Monoclinic Pt3Si4 from first principles

The starting structure is a calculated one from the Alexandria database (agm002318605).

Method
We optimised the atoms and lattice with plane-wave PBEsol in VASP, keeping the symmetry. We then ran the hybrid HSE06 (VASP) on the result. For comparison we relaxed it with the machine-learned potential MACE-MPA-0 and r2SCAN (VASP).

Computing times, on virtual CPUs of a shared Intel Xeon server
Method | k-points | One run
PBEsol (VASP) | 12×12×5 | 3.4 min on 1 CPU
OFR2 (VASP) | 12×12×5 | 2.7 min on 2 CPUs
r2SCAN (VASP) | 12×12×5 | 2.9 min on 6 CPUs
HSE06 (VASP) | 10×10×4 | 28 min on 16 CPUs
RPA@r2SCAN (VASP) | n/a | 1.8 h on 16 CPUs
MACE-MPA-0 | n/a | under 1 s on 1 CPU
One run is the wall time to compute the 7-atom cell from scratch, at fixed geometry with those k-points, plus any analysis of its bands, orbitals and charges, which differs between methods. HSE06 (VASP) takes its exact exchange from every second k-point along each axis. The RPA's time for a cell covers about twenty starts of its program, on the primitive cell and several k-meshes, which count as one run.

The relaxed crystal lies within 0.1 Å of the higher symmetry R-3m. In a test of crystals so near a higher symmetry, about one in twenty had stopped over 1 meV per atom short of its minimum. HSE06 tends to make a metal's bands too wide and its moments too large, so a GGA is often nearer to measurement. The density of states is a broadened average over interpolated bands, and can be 20% or more from the value at the Fermi level itself.

Structure
The crystal is monoclinic (C2/m). Its primitive cell in JSON:
{"lattice_angstrom": [[3.3223, -1.9257, -0.0358], [3.3223, 1.9257, -0.0358], [-2.163, 0.0, 8.6834]], "species": ["Si", "Si", "Si", "Si", "Pt", "Pt", "Pt"], "fractional": [[0.1984, 0.1984, 0.589], [0.8016, 0.8016, 0.411], [0.3811, 0.3811, 0.1415], [0.6189, 0.6189, 0.8585], [0.0, 0.0, 0.0], [0.1, 0.1, 0.3076], [0.9, 0.9, 0.6924]]}

Stability
At 0 K, MACE-MPA-0 finds no imaginary vibration in a supercell of 28 atoms. The RPA's numerical error is about 5 meV per atom in a crystal with a clear gap and 15 in one without, or at times three times that, so it doesn't resolve smaller differences. In RPA@r2SCAN (VASP), at the PBEsol geometry and so with some strain energy, this crystal's formation energy from the elements is −0.449 eV/atom.

Properties
Formation energy (eV/atom): PBEsol gives −0.590, MACE-MPA-0 gives −0.551, r2SCAN gives −0.540
Volume per atom (Å³): PBEsol gives 15.83, MACE-MPA-0 gives 16.05, r2SCAN gives 15.96
Bulk modulus (GPa): MACE-MPA-0 gives 170
Density of states at E_F (states/eV per atom): PBEsol gives 0.34, HSE06 gives 0.26, r2SCAN gives 0.32

It has no band gap in PBEsol, and the states at the Fermi level are mainly Pt d and Si p. It has none in HSE06 either.